InBPAs (Ima2)

This crystal was derived from InGaPAs (Pm; itself made from InP by substitution) by replacing Ga by B, then rearranging the P and As atoms into a pattern of space group Ima2.

How was it computed?
We optimised the atoms and lattice with plane-wave PBEsol in VASP, keeping the symmetry. We then ran the hybrid HSE06 (VASP) on the result. For comparison we relaxed it with the machine-learned potential PET-OMat-S.

Computing times, on virtual CPUs of a shared server
Method | k-points | One run
PBEsol (VASP) | 6×6×6 | 2.7 min on 8 CPUs
LAK (VASP) | 6×6×6 | 5.9 min on 12 CPUs
HSE06 (VASP) | 3×3×3 | 6.7 min on 16 CPUs
PET-OMat-S | n/a | under 1 s on 1 CPU
One run is the wall time to compute the 16-atom cell from scratch, at fixed geometry with those k-points, plus any analysis of its bands, orbitals and charges, which differs between methods.

The formation energy's elemental references include orthorhombic P.

Where are the atoms?
{"space_group": "Ima2 (No. 46)", "abc_angstrom": [7.286, 7.286, 11.304], "angles": [90, 90, 90], "sites": [["P", "4b", 0.75, 0.2499, 0.1576], ["As", "4b", 0.25, 0.2528, 0.1539], ["P", "4a", 0, 0, 0.3438], ["B", "4b", 0.75, 0.0061, 0.2524], ["B", "4b", 0.25, 0.5085, 0.2491], ["As", "4a", 0, 0, 0.848], ["In", "8c", 0.0058, 0.7427, 0.0008]]}

In has 2 As at 2.54 to 2.55 and 2 P at 2.51 Å.

What is known of its stability?
At 0 K, local-orbital LDA in the program CP2K finds no imaginary vibration at the zone centre. In PBEsol another ordering, of space group P2221, lies 4 meV/atom lower.

What does the calculation predict?
Property | PBEsol | HSE06 | PET-OMat-S
Band gap (eV) | 0.05 | 0.70 | n/a
Formation energy (eV/atom) | 0.135 | n/a | 0.129
Volume per atom (Å³) | 18.75 | n/a | 19.40
Bulk modulus (GPa) | n/a | n/a | 83

The PBEsol gap is so narrow that the bands may be crossed or inverted.